Relaxed structures: ZrPbS

Biaxial strain was applied to ZrPbS in the (001) plane. Positive strain is tensile. The atoms and the rest of the lattice relaxed, so that the only stress is the imposed one.

ZrPbS (P4/nmm), -1.5% biaxial strain in the (001) plane, relaxed in PBEsol (VASP):
{"group": "P4/nmm", "origin": 2, "cell": {"a": 3.915, "c": 8.195}, "sites": [["Pb", "2a", 0.25, 0.75, 0], ["S", "2c", 0.25, 0.25, 0.3796], ["Zr", "2c", 0.25, 0.25, 0.6979]]}

ZrPbS (P4/nmm), -3% biaxial strain in the (001) plane, relaxed in PBEsol (VASP):
{"group": "P4/nmm", "origin": 2, "cell": {"a": 3.856, "c": 8.251}, "sites": [["Pb", "2a", 0.25, 0.75, 0], ["S", "2c", 0.25, 0.25, 0.3803], ["Zr", "2c", 0.25, 0.25, 0.6981]]}

ZrPbS (P4/nmm), -4.5% biaxial strain in the (001) plane, relaxed in PBEsol (VASP):
{"group": "P4/nmm", "origin": 2, "cell": {"a": 3.796, "c": 8.311}, "sites": [["Pb", "2a", 0.25, 0.75, 0], ["S", "2c", 0.25, 0.25, 0.3811], ["Zr", "2c", 0.25, 0.25, 0.6986]]}

ZrPbS (P4/nmm), -4.5% biaxial strain in the (001) plane, other dimensions held, relaxed in PBEsol (VASP):
{"group": "P4/nmm", "origin": 2, "cell": {"a": 3.796, "c": 8.139}, "sites": [["Pb", "2a", 0.25, 0.75, 0], ["S", "2c", 0.25, 0.25, 0.3792], ["Zr", "2c", 0.25, 0.25, 0.6984]]}
